Relaxed structures: ScS

A uniaxial stress strained ScS along [110]. Positive strain is tensile. The atoms and the rest of the lattice relaxed, so that the only stress is the imposed one.

ScS (Fm-3m), relaxed in HSEsol (our DFT code):
{"group": "Fm-3m", "cell": {"a": 5.139}, "sites": [["S", "4b", 0, 0, 0.5], ["Sc", "4a", 0, 0, 0]]}

ScS (Fm-3m), +1.2% uniaxial strain along [110], relaxed in r2SCAN (our DFT code):
{"group": "Immm", "cell": {"a": 3.659, "b": 3.727, "c": 5.205}, "sites": [["S", "2c", 0, 0, 0.5], ["Sc", "2a", 0, 0, 0]]}

ScS (Fm-3m), +1.2% uniaxial strain along [110], relaxed in PBEsol (VASP):
{"group": "Immm", "cell": {"a": 3.618, "b": 3.687, "c": 5.149}, "sites": [["S", "2c", 0, 0, 0.5], ["Sc", "2a", 0, 0, 0]]}

ScS (Fm-3m), +1.2% uniaxial strain along [110], relaxed in r2SCAN-L (VASP):
{"group": "Immm", "cell": {"a": 3.653, "b": 3.722, "c": 5.199}, "sites": [["S", "2c", 0, 0, 0.5], ["Sc", "2a", 0, 0, 0]]}

ScS (Fm-3m), +1.2% uniaxial strain along [110], relaxed in HSE06 (our DFT code):
{"group": "Immm", "cell": {"a": 3.641, "b": 3.71, "c": 5.181}, "sites": [["S", "2c", 0, 0, 0.5], ["Sc", "2a", 0, 0, 0]]}

ScS (Fm-3m), +1.2% uniaxial strain along [110], relaxed in HSEsol (our DFT code):
{"group": "Immm", "cell": {"a": 3.609, "b": 3.677, "c": 5.136}, "sites": [["S", "2c", 0, 0, 0.5], ["Sc", "2a", 0, 0, 0]]}

ScS (Fm-3m), +1.2% uniaxial strain along [110], relaxed in LDA (CP2K):
{"group": "Immm", "cell": {"a": 3.576, "b": 3.645, "c": 5.091}, "sites": [["S", "2c", 0, 0, 0.5], ["Sc", "2a", 0, 0, 0]]}

ScS (Fm-3m), +2.4% uniaxial strain along [110], relaxed in r2SCAN (our DFT code):
{"group": "Immm", "cell": {"a": 3.636, "b": 3.771, "c": 5.201}, "sites": [["S", "2c", 0, 0, 0.5], ["Sc", "2a", 0, 0, 0]]}

ScS (Fm-3m), +2.4% uniaxial strain along [110], relaxed in PBEsol (VASP):
{"group": "Immm", "cell": {"a": 3.593, "b": 3.73, "c": 5.146}, "sites": [["S", "2c", 0, 0, 0.5], ["Sc", "2a", 0, 0, 0]]}

ScS (Fm-3m), +2.4% uniaxial strain along [110], relaxed in r2SCAN-L (VASP):
{"group": "Immm", "cell": {"a": 3.629, "b": 3.767, "c": 5.195}, "sites": [["S", "2c", 0, 0, 0.5], ["Sc", "2a", 0, 0, 0]]}

ScS (Fm-3m), +2.4% uniaxial strain along [110], relaxed in HSE06 (our DFT code):
{"group": "Immm", "cell": {"a": 3.613, "b": 3.754, "c": 5.181}, "sites": [["S", "2c", 0, 0, 0.5], ["Sc", "2a", 0, 0, 0]]}

ScS (Fm-3m), +2.4% uniaxial strain along [110], relaxed in HSEsol (our DFT code):
{"group": "Immm", "cell": {"a": 3.581, "b": 3.721, "c": 5.136}, "sites": [["S", "2c", 0, 0, 0.5], ["Sc", "2a", 0, 0, 0]]}

ScS (Fm-3m), +2.4% uniaxial strain along [110], relaxed in LDA (CP2K):
{"group": "Immm", "cell": {"a": 3.551, "b": 3.689, "c": 5.089}, "sites": [["S", "2c", 0, 0, 0.5], ["Sc", "2a", 0, 0, 0]]}

ScS (Fm-3m), +3.6% uniaxial strain along [110], relaxed in r2SCAN (our DFT code):
{"group": "Immm", "cell": {"a": 3.614, "b": 3.816, "c": 5.198}, "sites": [["S", "2c", 0, 0, 0.5], ["Sc", "2a", 0, 0, 0]]}

ScS (Fm-3m), +3.6% uniaxial strain along [110], relaxed in PBEsol (VASP):
{"group": "Immm", "cell": {"a": 3.568, "b": 3.774, "c": 5.144}, "sites": [["S", "2c", 0, 0, 0.5], ["Sc", "2a", 0, 0, 0]]}

ScS (Fm-3m), +3.6% uniaxial strain along [110], relaxed in AM05 (Quantum ESPRESSO):
{"group": "Immm", "cell": {"a": 3.566, "b": 3.771, "c": 5.141}, "sites": [["S", "2c", 0, 0, 0.5], ["Sc", "2a", 0, 0, 0]]}

ScS (Fm-3m), +3.6% uniaxial strain along [110], relaxed in r2SCAN-L (VASP):
{"group": "Immm", "cell": {"a": 3.605, "b": 3.811, "c": 5.192}, "sites": [["S", "2c", 0, 0, 0.5], ["Sc", "2a", 0, 0, 0]]}

ScS (Fm-3m), +3.6% uniaxial strain along [110], relaxed in HSE06 (our DFT code):
{"group": "Immm", "cell": {"a": 3.588, "b": 3.798, "c": 5.177}, "sites": [["S", "2c", 0, 0, 0.5], ["Sc", "2a", 0, 0, 0]]}

ScS (Fm-3m), +3.6% uniaxial strain along [110], relaxed in HSEsol (our DFT code):
{"group": "Immm", "cell": {"a": 3.555, "b": 3.764, "c": 5.133}, "sites": [["S", "2c", 0, 0, 0.5], ["Sc", "2a", 0, 0, 0]]}

ScS (Fm-3m), +3.6% uniaxial strain along [110], relaxed in LDA (CP2K):
{"group": "Immm", "cell": {"a": 3.528, "b": 3.732, "c": 5.086}, "sites": [["S", "2c", 0, 0, 0.5], ["Sc", "2a", 0, 0, 0]]}

ScS (Fm-3m), +3.6% uniaxial strain along [110], other dimensions held, relaxed in r2SCAN (our DFT code):
{"group": "Immm", "cell": {"a": 3.683, "b": 3.816, "c": 5.209}, "sites": [["S", "2c", 0, 0, 0.5], ["Sc", "2a", 0, 0, 0]]}

ScS (Fm-3m), +3.6% uniaxial strain along [110], other dimensions held, relaxed in PBEsol (VASP):
{"group": "Immm", "cell": {"a": 3.643, "b": 3.774, "c": 5.152}, "sites": [["S", "2c", 0, 0, 0.5], ["Sc", "2a", 0, 0, 0]]}

ScS (Fm-3m), +3.6% uniaxial strain along [110], other dimensions held, relaxed in r2SCAN-L (VASP):
{"group": "Immm", "cell": {"a": 3.678, "b": 3.811, "c": 5.202}, "sites": [["S", "2c", 0, 0, 0.5], ["Sc", "2a", 0, 0, 0]]}

ScS (Fm-3m), +3.6% uniaxial strain along [110], other dimensions held, relaxed in HSE06 (our DFT code):
{"group": "Immm", "cell": {"a": 3.666, "b": 3.798, "c": 5.184}, "sites": [["S", "2c", 0, 0, 0.5], ["Sc", "2a", 0, 0, 0]]}

ScS (Fm-3m), +3.6% uniaxial strain along [110], other dimensions held, relaxed in HSEsol (our DFT code):
{"group": "Immm", "cell": {"a": 3.634, "b": 3.764, "c": 5.139}, "sites": [["S", "2c", 0, 0, 0.5], ["Sc", "2a", 0, 0, 0]]}

ScS (Fm-3m), +3.6% uniaxial strain along [110], other dimensions held, relaxed in LDA (CP2K):
{"group": "Immm", "cell": {"a": 3.602, "b": 3.732, "c": 5.094}, "sites": [["S", "2c", 0, 0, 0.5], ["Sc", "2a", 0, 0, 0]]}
